Relaxed structures: Ga2SeS

One point defect at a time was put into Ga2SeS: Ga vacancy (site 4 of 4); Ga-on-Se antisite (site 1 of 2); Li interstitial. The perfect cell has 48 atoms. Its lattice was held, and the atoms relaxed.

Ga2SeS (P-3m1), relaxed in PBE+D3(BJ) (GPAW):
{"group": "P-3m1", "cell": {"a": 3.692, "c": 31.404}, "sites": [["Ga", "2d", "1/3", "2/3", 0.3395], ["Ga", "2d", "1/3", "2/3", 0.4177], ["Ga", "2d", "1/3", "2/3", 0.8325], ["Ga", "2d", "1/3", "2/3", 0.9105], ["S", "2d", "1/3", "2/3", 0.5487], ["S", "2d", "1/3", "2/3", 0.6942], ["Se", "2d", "1/3", "2/3", 0.0505], ["Se", "2d", "1/3", "2/3", 0.2065]]}

A neutral Ga vacancy (site 4 of 4) in Ga2SeS (P-3m1), 48-atom cell, spin-polarized, relaxed in PBE+D3(BJ) (GPAW):
{"group": "P31m", "cell": {"a": 6.396, "c": 31.404}, "sites": [["Ga", "1a", 0, 0, 0.34], ["Ga", "1a", 0, 0, 0.4185], ["Ga", "1a", 0, 0, 0.8726], ["Ga", "2b", "1/3", "2/3", 0.34], ["Ga", "2b", "1/3", "2/3", 0.4185], ["Ga", "2b", "1/3", "2/3", 0.8331], ["Ga", "2b", "1/3", "2/3", 0.9125], ["Ga", "3c", 0, 0.6657, 0.0828], ["Ga", "3c", 0, 0.6657, 0.161], ["Ga", "3c", 0, 0.6659, 0.6688], ["Ga", "3c", 0, 0.6659, 0.5902], ["S", "1a", 0, 0, 0.5566], ["S", "1a", 0, 0, 0.7022], ["S", "2b", "1/3", "2/3", 0.5562], ["S", "2b", "1/3", "2/3", 0.7029], ["S", "3c", 0, 0.6667, 0.3061], ["S", "3c", 0, 0.6667, 0.4524], ["Se", "1a", 0, 0, 0.044], ["Se", "1a", 0, 0, 0.1999], ["Se", "2b", "1/3", "2/3", 0.0432], ["Se", "2b", "1/3", "2/3", 0.2004], ["Se", "3c", 0, 0.7091, 0.8085], ["Se", "3c", 0, 0.7093, 0.937]]}

A neutral Ga-on-Se antisite (site 1 of 2) in Ga2SeS (P-3m1), 48-atom cell, spin-polarized, relaxed in PBE+D3(BJ) (GPAW):
{"group": "P31m", "cell": {"a": 6.396, "c": 31.404}, "sites": [["Ga", "1a", 0, 0, 0.0924], ["Ga", "1a", 0, 0, 0.1701], ["Ga", "1a", 0, 0, 0.581], ["Ga", "1a", 0, 0, 0.6591], ["Ga", "1a", 0, 0, 0.9002], ["Ga", "2b", "1/3", "2/3", 0.0912], ["Ga", "2b", "1/3", "2/3", 0.1692], ["Ga", "2b", "1/3", "2/3", 0.5814], ["Ga", "2b", "1/3", "2/3", 0.6597], ["Ga", "3c", 0, 0.3333, 0.34], ["Ga", "3c", 0, 0.3333, 0.4182], ["Ga", "3c", 0, 0.3847, 0.9118], ["Ga", "3c", 0, 0.3955, 0.8324], ["S", "1a", 0, 0, 0.3063], ["S", "1a", 0, 0, 0.4518], ["S", "2b", "1/3", "2/3", 0.3064], ["S", "2b", "1/3", "2/3", 0.4517], ["S", "3c", 0, 0.3319, 0.6932], ["S", "3c", 0, 0.3339, 0.5477], ["Se", "1a", 0, 0, 0.8161], ["Se", "2b", "1/3", "2/3", 0.785], ["Se", "2b", "1/3", "2/3", 0.9575], ["Se", "3c", 0, 0.3308, 0.0526], ["Se", "3c", 0, 0.3346, 0.2085]]}

A neutral Li interstitial in Ga2SeS (P-3m1), 48-atom cell, relaxed in PBE+D3(BJ) (GPAW):
{"group": "P-31m", "cell": {"a": 6.396, "c": 31.404}, "sites": [["Ga", "6k", 0, 0.3278, 0.0922], ["Ga", "6k", 0, 0.3331, 0.1702], ["Ga", "6k", 0, 0.3333, 0.5816], ["Ga", "6k", 0, 0.3333, 0.6598], ["Li", "1a", 0, 0, 0], ["S", "6k", 0, 0.3333, 0.3064], ["S", "6k", 0, 0.3333, 0.4519], ["Se", "6k", 0, 0.3335, 0.7911], ["Se", "6k", 0, 0.3354, 0.9484]]}
